Relaxed structures: GaB3N2As2

In GaB3N2As2, every Ga atom was replaced by Al or In. Each began in the structure of GaB3N2As2, and the atoms and the lattice relaxed within its symmetry.

InB3N2As2 (R3m), held on the lattice of GaB3N2As2, relaxed in PBEsol (VASP):
{"group": "R3m", "cell": {"a": 3.168, "c": 30.901}, "sites": [["As", "3a", 0, 0, 0.6891], ["As", "3a", 0, 0, 0.936], ["B", "3a", 0, 0, 0.244], ["B", "3a", 0, 0, 0.7532], ["B", "3a", 0, 0, 0], ["In", "3a", 0, 0, 0.4997], ["N", "3a", 0, 0, 0.196], ["N", "3a", 0, 0, 0.4321]]}
